Relaxed structures: NbCo

One point defect at a time was put into NbCo: Nb vacancy (6-fold site); Nb vacancy (16-fold site). The perfect cell has 36 atoms. Its lattice was held, and the atoms relaxed.

NbCo (P63/mmc), relaxed in r2SCAN:
{"group": "P6_3/mmc", "cell": {"a": 5.005, "c": 7.701}, "sites": [["Co", "6h", 0.1782, 0.3563, 0.25], ["Nb", "2a", 0, 0, 0], ["Nb", "4f", "1/3", "2/3", 0.5664]]}

A neutral Nb vacancy (6-fold site) in NbCo (P63/mmc), 36-atom cell, relaxed in r2SCAN:
{"group": "R-3", "cell": {"a": 8.67, "c": 23.103}, "sites": [["Co", "18f", 0.001, 0.1696, 0.9242], ["Co", "18f", 0.0032, 0.8241, 0.7483], ["Co", "18f", 0.0041, 0.1811, 0.5861], ["Nb", "3b", 0, 0, 0.5], ["Nb", "6c", 0, 0, 0.1641], ["Nb", "6c", 0, 0, 0.3329], ["Nb", "18f", 0.0007, 0.3219, 0.0261], ["Nb", "18f", 0.0028, 0.662, 0.8487]]}

A neutral Nb vacancy (6-fold site) in NbCo (P63/mmc), 36-atom cell, relaxed in PBEsol:
{"group": "R-3", "cell": {"a": 8.6, "c": 23.061}, "sites": [["Co", "18f", 0.0008, 0.1687, 0.9244], ["Co", "18f", 0.0036, 0.8246, 0.7485], ["Co", "18f", 0.0043, 0.1807, 0.586], ["Nb", "3b", 0, 0, 0.5], ["Nb", "6c", 0, 0, 0.1642], ["Nb", "6c", 0, 0, 0.3329], ["Nb", "18f", 0.0005, 0.3225, 0.0255], ["Nb", "18f", 0.0026, 0.6628, 0.8488]]}

A neutral Nb vacancy (16-fold site) in NbCo (P63/mmc), 36-atom cell, relaxed in r2SCAN:
{"group": "R3", "cell": {"a": 8.67, "c": 23.103}, "sites": [["Co", "9b", 0.0066, 0.4895, 0.7512], ["Co", "9b", 0.1523, 0.1519, 0.2489], ["Co", "9b", 0.1549, 0.1548, 0.5842], ["Co", "9b", 0.1568, 0.3417, 0.4182], ["Co", "9b", 0.1575, 0.1559, 0.9184], ["Co", "9b", 0.1606, 0.3339, 0.7491], ["Nb", "3a", 0, 0, 0.0232], ["Nb", "3a", 0, 0, 0.1444], ["Nb", "3a", 0, 0, 0.4549], ["Nb", "3a", 0, 0, 0.6898], ["Nb", "3a", 0, 0, 0.8134], ["Nb", "9b", 0.0027, 0.6811, 0.3345], ["Nb", "9b", 0.0033, 0.6677, 0.8341], ["Nb", "9b", 0.0049, 0.3361, 0.6448], ["Nb", "9b", 0.0052, 0.3259, 0.523]]}

A neutral Nb vacancy (16-fold site) in NbCo (P63/mmc), 36-atom cell, relaxed in PBEsol:
{"group": "R3", "cell": {"a": 8.6, "c": 23.061}, "sites": [["Co", "9b", 0.0071, 0.4899, 0.7513], ["Co", "9b", 0.1534, 0.1529, 0.2487], ["Co", "9b", 0.1561, 0.1553, 0.5843], ["Co", "9b", 0.1575, 0.3429, 0.4181], ["Co", "9b", 0.1584, 0.1564, 0.9188], ["Co", "9b", 0.1618, 0.3342, 0.7486], ["Nb", "3a", 0, 0, 0.023], ["Nb", "3a", 0, 0, 0.1451], ["Nb", "3a", 0, 0, 0.4552], ["Nb", "3a", 0, 0, 0.6896], ["Nb", "3a", 0, 0, 0.8144], ["Nb", "9b", 0.0025, 0.6678, 0.834], ["Nb", "9b", 0.0028, 0.6839, 0.3346], ["Nb", "9b", 0.0041, 0.3259, 0.5222], ["Nb", "9b", 0.0069, 0.3362, 0.645]]}
